Relaxed structures: LiTiO2

In LiTiO2, one Ti atom in 8 was replaced by Zr or Hf. All runs used one cell of 32 atoms, in which the atoms and the lattice relaxed.

Zr substituting for Ti in LiTiO2 (I41/amd), 1 in 8, relaxed in PBE (VASP):
{"group": "I-42m", "cell": {"a": 5.812, "c": 17.141}, "sites": [["Li", "4c", 0, 0.5, 0], ["Li", "4e", 0, 0, 0.2472], ["Li", "8i", 0.2495, 0.2495, 0.1292], ["O", "4e", 0, 0, 0.1268], ["O", "4e", 0, 0, 0.3738], ["O", "8h", 0, 0.5, 0.1263], ["O", "8i", 0.2449, 0.2449, 0.4989], ["O", "8i", 0.2497, 0.2497, 0.2501], ["Ti", "2b", 0, 0, 0.5], ["Ti", "4d", 0, 0.5, 0.25], ["Ti", "8i", 0.2437, 0.2437, 0.3726], ["Zr", "2a", 0, 0, 0]]}

Hf substituting for Ti in LiTiO2 (I41/amd), 1 in 8, relaxed in PBE (VASP):
{"group": "I-42m", "cell": {"a": 5.811, "c": 17.111}, "sites": [["Hf", "2a", 0, 0, 0], ["Li", "4c", 0, 0.5, 0], ["Li", "4e", 0, 0, 0.2464], ["Li", "8i", 0.2482, 0.2482, 0.129], ["O", "4e", 0, 0, 0.1243], ["O", "4e", 0, 0, 0.373], ["O", "8h", 0, 0.5, 0.1262], ["O", "8i", 0.2478, 0.2478, 0.4989], ["O", "8i", 0.2498, 0.2498, 0.2501], ["Ti", "2b", 0, 0, 0.5], ["Ti", "4d", 0, 0.5, 0.25], ["Ti", "8i", 0.2408, 0.2408, 0.3727]]}
